Relaxed structures: NiSbS

In NiSbS, one Sb atom in 8 was replaced by Ge or As. All runs used one cell of 24 atoms, in which the atoms and the lattice relaxed.

Ge substituting for Sb in NiSbS (P213), 1 in 8, relaxed in r2SCAN (VASP):
{"group": "R3", "cell": {"a": 8.33, "c": 20.449}, "sites": [["Ge", "3a", 0, 0, 0.1888], ["Ni", "3a", 0, 0, 0.0077], ["Ni", "3a", 0, 0, 0.5088], ["Ni", "9b", 0.0124, 0.4885, 0.9973], ["Ni", "9b", 0.1482, 0.3334, 0.8307], ["S", "3a", 0, 0, 0.3074], ["S", "3a", 0, 0, 0.8103], ["S", "9b", 0.0054, 0.2535, 0.5632], ["S", "9b", 0.006, 0.2509, 0.0636], ["Sb", "3a", 0, 0, 0.6872], ["Sb", "9b", 0.001, 0.749, 0.4383], ["Sb", "9b", 0.0052, 0.7506, 0.9369]]}

Ge substituting for Sb in NiSbS (P213), 1 in 8, relaxed in PBEsol (VASP):
{"group": "R3", "cell": {"a": 8.23, "c": 20.228}, "sites": [["Ge", "3a", 0, 0, 0.1869], ["Ni", "3a", 0, 0, 0.0095], ["Ni", "3a", 0, 0, 0.5108], ["Ni", "9b", 0.0036, 0.4795, 0.4966], ["Ni", "9b", 0.0149, 0.4854, 0.9967], ["S", "3a", 0, 0, 0.308], ["S", "3a", 0, 0, 0.811], ["S", "9b", 0.0039, 0.2527, 0.563], ["S", "9b", 0.0048, 0.2501, 0.0634], ["Sb", "3a", 0, 0, 0.6852], ["Sb", "9b", 0.0067, 0.7519, 0.4389], ["Sb", "9b", 0.0105, 0.7532, 0.9375]]}

As substituting for Sb in NiSbS (P213), 1 in 8, relaxed in r2SCAN (VASP):
{"group": "R3", "cell": {"a": 8.348, "c": 20.429}, "sites": [["As", "3a", 0, 0, 0.3114], ["Ni", "3a", 0, 0, 0.492], ["Ni", "3a", 0, 0, 0.9914], ["Ni", "9b", 0.0036, 0.4836, 0.0019], ["Ni", "9b", 0.1549, 0.3456, 0.8364], ["S", "3a", 0, 0, 0.1958], ["S", "3a", 0, 0, 0.6891], ["S", "9b", 0.0872, 0.414, 0.6031], ["S", "9b", 0.0888, 0.4147, 0.1033], ["Sb", "3a", 0, 0, 0.8126], ["Sb", "9b", 0.0832, 0.6685, 0.7286], ["Sb", "9b", 0.0841, 0.6707, 0.2292]]}

As substituting for Sb in NiSbS (P213), 1 in 8, relaxed in PBEsol (VASP):
{"group": "R3", "cell": {"a": 8.24, "c": 20.222}, "sites": [["As", "3a", 0, 0, 0.1863], ["Ni", "3a", 0, 0, 0.0099], ["Ni", "3a", 0, 0, 0.5107], ["Ni", "9b", 0.0001, 0.4782, 0.4973], ["Ni", "9b", 0.0155, 0.4856, 0.9964], ["S", "3a", 0, 0, 0.3049], ["S", "3a", 0, 0, 0.8115], ["S", "9b", 0.0048, 0.2519, 0.5634], ["S", "9b", 0.0059, 0.2512, 0.0632], ["Sb", "3a", 0, 0, 0.6854], ["Sb", "9b", 0.0075, 0.7529, 0.4387], ["Sb", "9b", 0.0094, 0.7535, 0.9381]]}
